Relaxed structures: Cu2SiTe4

In Cu2SiTe4, one Cu atom in 8 was replaced by Pd, In or Sb. All runs used one cell of 28 atoms, in which the atoms and the lattice relaxed.

Cu2SiTe4 (P-42m), relaxed in r2SCAN:
{"group": "P-42m", "cell": {"a": 5.952, "c": 5.471}, "sites": [["Cu", "2e", 0, 0.5, 0], ["Si", "1b", 0.5, 0.5, 0.5], ["Te", "4n", 0.2426, 0.2426, 0.259]]}

Cu2SiTe4 (P-42m), relaxed in PBEsol:
{"group": "P-42m", "cell": {"a": 5.823, "c": 5.456}, "sites": [["Cu", "2e", 0, 0.5, 0], ["Si", "1b", 0.5, 0.5, 0.5], ["Te", "4n", 0.2354, 0.2354, 0.2627]]}

Cu2SiTe4 (P-42m), relaxed in HSE06:
{"group": "P-42m", "cell": {"a": 6.016, "c": 5.358}, "sites": [["Cu", "2e", 0, 0.5, 0], ["Si", "1b", 0.5, 0.5, 0.5], ["Te", "4n", 0.2442, 0.2442, 0.2616]]}

Pd substituting for Cu in Cu2SiTe4 (P-42m), 1 in 8, relaxed in r2SCAN:
{"group": "I222", "cell": {"a": 10.953, "b": 11.802, "c": 12.086}, "sites": [["Cu", "2a", 0, 0, 0], ["Cu", "2b", 0, 0.5, 0.5], ["Cu", "2c", 0, 0, 0.5], ["Cu", "8k", 0.002, 0.2469, 0.7457], ["Pd", "2d", 0, 0.5, 0], ["Si", "8k", 0.2482, 0.0025, 0.2448], ["Te", "8k", 0.1266, 0.3718, 0.1309], ["Te", "8k", 0.129, 0.1295, 0.8795], ["Te", "8k", 0.1314, 0.3682, 0.6184], ["Te", "8k", 0.1317, 0.1275, 0.3786]]}

Pd substituting for Cu in Cu2SiTe4 (P-42m), 1 in 8, relaxed in PBEsol:
{"group": "I222", "cell": {"a": 11.257, "b": 11.381, "c": 11.479}, "sites": [["Cu", "2a", 0, 0, 0], ["Cu", "2b", 0, 0.5, 0.5], ["Cu", "2c", 0, 0, 0.5], ["Cu", "8k", 0.0019, 0.2538, 0.2445], ["Pd", "2d", 0, 0.5, 0], ["Si", "8k", 0.2474, 0.0012, 0.7484], ["Te", "8k", 0.1291, 0.1357, 0.3815], ["Te", "8k", 0.1307, 0.368, 0.6207], ["Te", "8k", 0.1323, 0.1343, 0.8845], ["Te", "8k", 0.142, 0.3604, 0.1106]]}

Pd substituting for Cu in Cu2SiTe4 (P-42m), 1 in 8, relaxed in HSE06:
{"group": "I222", "cell": {"a": 10.778, "b": 11.801, "c": 12.326}, "sites": [["Cu", "2a", 0, 0, 0], ["Cu", "2b", 0, 0.5, 0.5], ["Cu", "2c", 0, 0, 0.5], ["Cu", "8k", 0.0064, 0.2483, 0.742], ["Pd", "2d", 0, 0.5, 0], ["Si", "8k", 0.2472, 0.0086, 0.2379], ["Te", "8k", 0.1197, 0.383, 0.1411], ["Te", "8k", 0.1303, 0.1303, 0.8784], ["Te", "8k", 0.1328, 0.1271, 0.3754], ["Te", "8k", 0.1399, 0.3628, 0.6104]]}

In substituting for Cu in Cu2SiTe4 (P-42m), 1 in 8, relaxed in r2SCAN:
{"group": "I222", "cell": {"a": 11.039, "b": 12.016, "c": 12.045}, "sites": [["Cu", "2a", 0, 0, 0], ["Cu", "2b", 0, 0.5, 0.5], ["Cu", "2d", 0, 0.5, 0], ["Cu", "8k", 0.0019, 0.2497, 0.2502], ["In", "2c", 0, 0, 0.5], ["Si", "8k", 0.2452, 0.2472, 0.001], ["Te", "8k", 0.1262, 0.3753, 0.8739], ["Te", "8k", 0.1275, 0.3751, 0.3761], ["Te", "8k", 0.1277, 0.1196, 0.1295], ["Te", "8k", 0.1467, 0.1267, 0.641]]}

In substituting for Cu in Cu2SiTe4 (P-42m), 1 in 8, relaxed in PBEsol:
{"group": "I222", "cell": {"a": 10.902, "b": 11.829, "c": 11.859}, "sites": [["Cu", "2a", 0, 0, 0], ["Cu", "2b", 0, 0.5, 0.5], ["Cu", "2c", 0, 0, 0.5], ["Cu", "8k", 0.0009, 0.2509, 0.7525], ["In", "2d", 0, 0.5, 0], ["Si", "8k", 0.2447, 0.0024, 0.7523], ["Te", "8k", 0.1264, 0.1288, 0.3771], ["Te", "8k", 0.1273, 0.374, 0.6242], ["Te", "8k", 0.1295, 0.1331, 0.8842], ["Te", "8k", 0.1506, 0.3542, 0.1226]]}

In substituting for Cu in Cu2SiTe4 (P-42m), 1 in 8, relaxed in HSE06:
{"group": "I222", "cell": {"a": 10.895, "b": 12.086, "c": 12.155}, "sites": [["Cu", "2a", 0, 0, 0], ["Cu", "2b", 0, 0.5, 0.5], ["Cu", "2d", 0, 0.5, 0], ["Cu", "8k", 0.0026, 0.2478, 0.2526], ["In", "2c", 0, 0, 0.5], ["Si", "8k", 0.2442, 0.2474, 0.0022], ["Te", "8k", 0.1251, 0.3722, 0.8747], ["Te", "8k", 0.1292, 0.3737, 0.3781], ["Te", "8k", 0.1294, 0.1195, 0.1296], ["Te", "8k", 0.1495, 0.1249, 0.6391]]}

Sb substituting for Cu in Cu2SiTe4 (P-42m), 1 in 8, relaxed in r2SCAN:
{"group": "I222", "cell": {"a": 11.156, "b": 11.738, "c": 12.165}, "sites": [["Cu", "2a", 0, 0, 0], ["Cu", "2b", 0, 0.5, 0.5], ["Cu", "2c", 0, 0, 0.5], ["Cu", "8k", 0.0016, 0.25, 0.2443], ["Sb", "2d", 0, 0.5, 0], ["Si", "8k", 0.2426, 0.0018, 0.7524], ["Te", "8k", 0.1248, 0.1273, 0.3741], ["Te", "8k", 0.1256, 0.3751, 0.6305], ["Te", "8k", 0.1302, 0.1314, 0.8819], ["Te", "8k", 0.1544, 0.3502, 0.1231]]}

Sb substituting for Cu in Cu2SiTe4 (P-42m), 1 in 8, relaxed in PBEsol:
{"group": "I222", "cell": {"a": 10.991, "b": 11.454, "c": 12.085}, "sites": [["Cu", "2a", 0, 0, 0], ["Cu", "2b", 0, 0.5, 0.5], ["Cu", "2c", 0, 0, 0.5], ["Cu", "8k", 0.0034, 0.25, 0.2386], ["Sb", "2d", 0, 0.5, 0], ["Si", "8k", 0.2425, 0.0063, 0.7508], ["Te", "8k", 0.1226, 0.3742, 0.6336], ["Te", "8k", 0.1234, 0.1292, 0.3736], ["Te", "8k", 0.1338, 0.1357, 0.8876], ["Te", "8k", 0.1613, 0.3425, 0.1163]]}

Sb substituting for Cu in Cu2SiTe4 (P-42m), 1 in 8, relaxed in HSE06:
{"group": "I222", "cell": {"a": 10.967, "b": 11.557, "c": 12.518}, "sites": [["Cu", "2a", 0, 0, 0], ["Cu", "2b", 0, 0.5, 0.5], ["Cu", "2c", 0, 0, 0.5], ["Cu", "8k", 0.0009, 0.2498, 0.2343], ["Sb", "2d", 0, 0.5, 0], ["Si", "8k", 0.243, 0.0076, 0.7521], ["Te", "8k", 0.1188, 0.1241, 0.3655], ["Te", "8k", 0.1223, 0.3773, 0.639], ["Te", "8k", 0.1404, 0.1349, 0.8863], ["Te", "8k", 0.1602, 0.348, 0.117]]}
